Relaxed structures: Ag2CdSiSe3Te

Hydrostatic pressure was applied to Ag2CdSiSe3Te. The atoms and the lattice relaxed at each pressure.

Ag2CdSiSe3Te (Cm), relaxed in PBEsol (VASP):
{"group": "Cm", "cell": {"a": 8.456, "b": 8.297, "c": 7.272, "beta": 124.54}, "sites": [["Ag", "4b", 0.0073, 0.2328, 0.0004], ["Cd", "2a", 0.4888, 0, 0.4829], ["Se", "2a", 0.3721, 0.5, 0.71], ["Se", "4b", 0.3747, 0.2772, 0.2477], ["Si", "2a", 0.4764, 0.5, 0.4792], ["Te", "2a", 0.3385, 0, 0.7417]]}

Ag2CdSiSe3Te (Cm), at 0.5 GPa, relaxed in HSE06 (VASP):
{"group": "Cm", "cell": {"a": 8.477, "b": 8.314, "c": 7.396, "beta": 124.1}, "sites": [["Ag", "4b", 0.0038, 0.2339, 0.9998], ["Cd", "2a", 0.4926, 0, 0.4836], ["Se", "2a", 0.3739, 0.5, 0.7043], ["Se", "4b", 0.3765, 0.2796, 0.255], ["Si", "2a", 0.4779, 0.5, 0.4792], ["Te", "2a", 0.3348, 0, 0.7331]]}

Ag2CdSiSe3Te (Cm), at 0.5 GPa, relaxed in r2SCAN (VASP):
{"group": "Cm", "cell": {"a": 8.476, "b": 8.308, "c": 7.349, "beta": 124.14}, "sites": [["Ag", "4b", 0.0089, 0.2305, 0], ["Cd", "2a", 0.4866, 0, 0.4831], ["Se", "2a", 0.369, 0.5, 0.7028], ["Se", "4b", 0.3777, 0.2792, 0.2525], ["Si", "2a", 0.4763, 0.5, 0.4792], ["Te", "2a", 0.3348, 0, 0.7398]]}

Ag2CdSiSe3Te (Cm), at 1 GPa, relaxed in HSE06 (VASP):
{"group": "Cm", "cell": {"a": 8.453, "b": 8.286, "c": 7.368, "beta": 124.09}, "sites": [["Ag", "4b", 0.0048, 0.233, 0], ["Cd", "2a", 0.4914, 0, 0.4835], ["Se", "2a", 0.3728, 0.5, 0.7039], ["Se", "4b", 0.3767, 0.2794, 0.2545], ["Si", "2a", 0.4777, 0.5, 0.4793], ["Te", "2a", 0.3347, 0, 0.7344]]}

Ag2CdSiSe3Te (Cm), at 1 GPa, relaxed in PBEsol (VASP):
{"group": "Cm", "cell": {"a": 8.413, "b": 8.238, "c": 7.212, "beta": 124.45}, "sites": [["Ag", "4b", 0.0124, 0.23, 0.0003], ["Cd", "2a", 0.4824, 0, 0.4826], ["Se", "2a", 0.366, 0.5, 0.7067], ["Se", "4b", 0.3774, 0.2769, 0.2469], ["Si", "2a", 0.4749, 0.5, 0.4796], ["Te", "2a", 0.3368, 0, 0.7466]]}

Ag2CdSiSe3Te (Cm), at 1 GPa, relaxed in r2SCAN (VASP):
{"group": "Cm", "cell": {"a": 8.453, "b": 8.278, "c": 7.317, "beta": 124.08}, "sites": [["Ag", "4b", 0.0112, 0.2291, 0.9999], ["Cd", "2a", 0.4838, 0, 0.4831], ["Se", "2a", 0.3663, 0.5, 0.7015], ["Se", "4b", 0.3788, 0.2789, 0.252], ["Si", "2a", 0.4756, 0.5, 0.4793], ["Te", "2a", 0.334, 0, 0.7421]]}

Ag2CdSiSe3Te (Cm), at 1.5 GPa, relaxed in HSE06 (VASP):
{"group": "Cm", "cell": {"a": 8.43, "b": 8.258, "c": 7.341, "beta": 124.06}, "sites": [["Ag", "4b", 0.0062, 0.2321, 0.0001], ["Cd", "2a", 0.49, 0, 0.4835], ["Se", "2a", 0.3713, 0.5, 0.7033], ["Se", "4b", 0.3771, 0.2792, 0.2539], ["Si", "2a", 0.4774, 0.5, 0.4793], ["Te", "2a", 0.3345, 0, 0.7358]]}

Ag2CdSiSe3Te (Cm), at 1.5 GPa, relaxed in PBEsol (VASP):
{"group": "Cm", "cell": {"a": 8.394, "b": 8.207, "c": 7.177, "beta": 124.39}, "sites": [["Ag", "4b", 0.016, 0.2281, 0.9999], ["Cd", "2a", 0.4778, 0, 0.4827], ["Se", "2a", 0.3618, 0.5, 0.7043], ["Se", "4b", 0.3794, 0.2766, 0.2466], ["Si", "2a", 0.4738, 0.5, 0.4797], ["Te", "2a", 0.3355, 0, 0.7502]]}

Ag2CdSiSe3Te (Cm), at 1.5 GPa, relaxed in r2SCAN (VASP):
{"group": "Cm", "cell": {"a": 8.432, "b": 8.248, "c": 7.284, "beta": 124.01}, "sites": [["Ag", "4b", 0.0141, 0.2276, 0.9998], ["Cd", "2a", 0.4804, 0, 0.4831], ["Se", "2a", 0.3631, 0.5, 0.6998], ["Se", "4b", 0.3801, 0.2787, 0.2516], ["Si", "2a", 0.4748, 0.5, 0.4794], ["Te", "2a", 0.333, 0, 0.7448]]}
